Relaxed structures: Fe2Co3Cu3

Biaxial strain was applied to Fe2Co3Cu3 in the (001) plane. Positive strain is tensile. The atoms and the rest of the lattice relaxed, so that the only stress is the imposed one.

Fe2Co3Cu3 (P4mm), +1.2% biaxial strain in the (001) plane, spin-polarized, relaxed in PBE (VASP):
{"group": "P4mm", "cell": {"a": 3.668, "c": 6.915}, "sites": [["Co", "1b", 0.5, 0.5, 0.5081], ["Co", "2c", 0, 0.5, 0.7493], ["Cu", "1b", 0.5, 0.5, 0.9988], ["Cu", "2c", 0, 0.5, 0.2507], ["Fe", "1a", 0, 0, 0.5144], ["Fe", "1a", 0, 0, 0.9789]]}

Fe2Co3Cu3 (P4mm), +2.4% biaxial strain in the (001) plane, spin-polarized, relaxed in PBE (VASP):
{"group": "P4mm", "cell": {"a": 3.712, "c": 6.787}, "sites": [["Co", "1b", 0.5, 0.5, 0.5094], ["Co", "2c", 0, 0.5, 0.7488], ["Cu", "1b", 0.5, 0.5, 0.9992], ["Cu", "2c", 0, 0.5, 0.2506], ["Fe", "1a", 0, 0, 0.5145], ["Fe", "1a", 0, 0, 0.9782]]}

Fe2Co3Cu3 (P4mm), +3.6% biaxial strain in the (001) plane, spin-polarized, relaxed in PBE (VASP):
{"group": "P4mm", "cell": {"a": 3.755, "c": 6.655}, "sites": [["Co", "1b", 0.5, 0.5, 0.5104], ["Co", "2c", 0, 0.5, 0.7483], ["Cu", "1b", 0.5, 0.5, 0.9996], ["Cu", "2c", 0, 0.5, 0.2505], ["Fe", "1a", 0, 0, 0.5146], ["Fe", "1a", 0, 0, 0.9777]]}

Fe2Co3Cu3 (P4mm), +3.6% biaxial strain in the (001) plane, other dimensions held, spin-polarized, relaxed in PBE (VASP):
{"group": "P4mm", "cell": {"a": 3.755, "c": 7.039}, "sites": [["Co", "1b", 0.5, 0.5, 0.5108], ["Co", "2c", 0, 0.5, 0.7488], ["Cu", "1b", 0.5, 0.5, 0.9982], ["Cu", "2c", 0, 0.5, 0.2512], ["Fe", "1a", 0, 0, 0.5173], ["Fe", "1a", 0, 0, 0.9737]]}
